Computed properties of KNa4CuSb2 (R-3m)

KNa4CuSb2 was built from K5CuSb2 (R-3m) by replacing 80% of the K by Na in an ordered pattern.

We optimised the atoms and lattice with plane-wave PBEsol in VASP, keeping the symmetry. For comparison we relaxed it with the machine-learned potential SevenNet-0.

Computing times, on virtual CPUs of a shared server
Method | k-points | One run
PBEsol (VASP) | 5×5×5 | 2.4 min on 1 CPU
SevenNet-0 | n/a | under 1 s on 1 CPU
One run is the wall time to compute the 8-atom cell from scratch, at fixed geometry with those k-points, plus any analysis of its bands, orbitals and charges, which differs between methods.

Method | Band gap (eV) | Formation energy (eV/atom) | Volume per atom (Å³) | Harmonic-mean hole mass (m_e)
PBEsol | 0.61 | −0.331 | 27.90 | 0.38
SevenNet-0 | n/a | −0.367 | 28.92 | n/a

In PBEsol the gap is indirect; the valence edge is mainly Sb p and Cu d; the conduction edge is mainly Sb s, Cu d and Na s.

At 0 K, PBEsol finds no imaginary vibration at the zone centre, though SevenNet-0 finds almost no stiffness against one strain. Its PBEsol energy of mixing from K5CuSb2 and Na5CuSb2 in the R-3m structure is −9 meV/atom.

The crystal is trigonal (R-3m). Its primitive cell in JSON:
{"lattice_angstrom": [[2.6696, 4.624, 0.0], [-2.6696, 4.624, 0.0], [0.0, -3.0826, 9.0421]], "species": ["K", "Na", "Na", "Na", "Na", "Cu", "Sb", "Sb"], "fractional": [[0.5, 0.5, 0.5], [0.3704, 0.3704, 0.1113], [0.6296, 0.6296, 0.8887], [0.2275, 0.2275, 0.6826], [0.7725, 0.7725, 0.3174], [0.0, 0.0, 0.0], [0.0904, 0.0904, 0.2713], [0.9096, 0.9096, 0.7287]]}